Relaxed structures: Sr2TiAlO6

In Sr2TiAlO6, every Ti atom was replaced by Sc, Zr or Hf. Each began in the structure of Sr2TiAlO6, and the atoms and the lattice relaxed within its symmetry.

Sr2TiAlO6 (Fm-3m), relaxed in OFR2 (VASP):
{"group": "Fm-3m", "cell": {"a": 7.69}, "sites": [["Al", "4a", 0, 0, 0], ["O", "24e", 0, 0, 0.2467], ["Sr", "8c", 0.25, 0.25, 0.25], ["Ti", "4b", 0, 0, 0.5]]}

Sr2TiAlO6 (Fm-3m), relaxed in SCAN (VASP):
{"group": "Fm-3m", "cell": {"a": 7.698}, "sites": [["Al", "4a", 0, 0, 0], ["O", "24e", 0, 0, 0.2464], ["Sr", "8c", 0.25, 0.25, 0.25], ["Ti", "4b", 0, 0, 0.5]]}

Sr2ScAlO6 (Fm-3m), relaxed in OFR2 (VASP):
{"group": "Fm-3m", "cell": {"a": 7.867}, "sites": [["Al", "4a", 0, 0, 0], ["O", "24e", 0, 0, 0.2383], ["Sc", "4b", 0, 0, 0.5], ["Sr", "8c", 0.25, 0.25, 0.25]]}

Sr2ScAlO6 (Fm-3m), relaxed in SCAN (VASP):
{"group": "Fm-3m", "cell": {"a": 7.88}, "sites": [["Al", "4a", 0, 0, 0], ["O", "24e", 0, 0, 0.2376], ["Sc", "4b", 0, 0, 0.5], ["Sr", "8c", 0.25, 0.25, 0.25]]}

Sr2ZrAlO6 (Fm-3m), relaxed in OFR2 (VASP):
{"group": "Fm-3m", "cell": {"a": 7.915}, "sites": [["Al", "4a", 0, 0, 0], ["O", "24e", 0, 0, 0.2389], ["Sr", "8c", 0.25, 0.25, 0.25], ["Zr", "4b", 0, 0, 0.5]]}

Sr2ZrAlO6 (Fm-3m), relaxed in SCAN (VASP):
{"group": "Fm-3m", "cell": {"a": 7.921}, "sites": [["Al", "4a", 0, 0, 0], ["O", "24e", 0, 0, 0.2386], ["Sr", "8c", 0.25, 0.25, 0.25], ["Zr", "4b", 0, 0, 0.5]]}

Sr2HfAlO6 (Fm-3m), relaxed in OFR2 (VASP):
{"group": "Fm-3m", "cell": {"a": 7.878}, "sites": [["Al", "4a", 0, 0, 0], ["Hf", "4b", 0, 0, 0.5], ["O", "24e", 0, 0, 0.2403], ["Sr", "8c", 0.25, 0.25, 0.25]]}

Sr2HfAlO6 (Fm-3m), relaxed in SCAN (VASP):
{"group": "Fm-3m", "cell": {"a": 7.874}, "sites": [["Al", "4a", 0, 0, 0], ["Hf", "4b", 0, 0, 0.5], ["O", "24e", 0, 0, 0.2403], ["Sr", "8c", 0.25, 0.25, 0.25]]}

Sr2ZrAlO6 (Fm-3m), held on the lattice of Sr2TiAlO6, relaxed in r2SCAN (our DFT code):
{"group": "Fm-3m", "cell": {"a": 7.703}, "sites": [["Al", "4a", 0, 0, 0], ["O", "24e", 0, 0, 0.2376], ["Sr", "8c", 0.25, 0.25, 0.25], ["Zr", "4b", 0, 0, 0.5]]}

Sr2ZrAlO6 (Fm-3m), held on the lattice of Sr2TiAlO6, relaxed in PBEsol (our DFT code):
{"group": "Fm-3m", "cell": {"a": 7.678}, "sites": [["Al", "4a", 0, 0, 0], ["O", "24e", 0, 0, 0.2379], ["Sr", "8c", 0.25, 0.25, 0.25], ["Zr", "4b", 0, 0, 0.5]]}

Sr2ZrAlO6 (Fm-3m), held on the lattice of Sr2TiAlO6, relaxed in OFR2 (VASP):
{"group": "Fm-3m", "cell": {"a": 7.69}, "sites": [["Al", "4a", 0, 0, 0], ["O", "24e", 0, 0, 0.2378], ["Sr", "8c", 0.25, 0.25, 0.25], ["Zr", "4b", 0, 0, 0.5]]}

Sr2ZrAlO6 (Fm-3m), held on the lattice of Sr2TiAlO6, relaxed in SCAN (VASP):
{"group": "Fm-3m", "cell": {"a": 7.698}, "sites": [["Al", "4a", 0, 0, 0], ["O", "24e", 0, 0, 0.2375], ["Sr", "8c", 0.25, 0.25, 0.25], ["Zr", "4b", 0, 0, 0.5]]}

Sr2ZrAlO6 (Fm-3m), held on the lattice of Sr2TiAlO6, relaxed in LDA (SIESTA):
{"group": "Fm-3m", "cell": {"a": 7.605}, "sites": [["Al", "4a", 0, 0, 0], ["O", "24e", 0, 0, 0.2375], ["Sr", "8c", 0.25, 0.25, 0.25], ["Zr", "4b", 0, 0, 0.5]]}
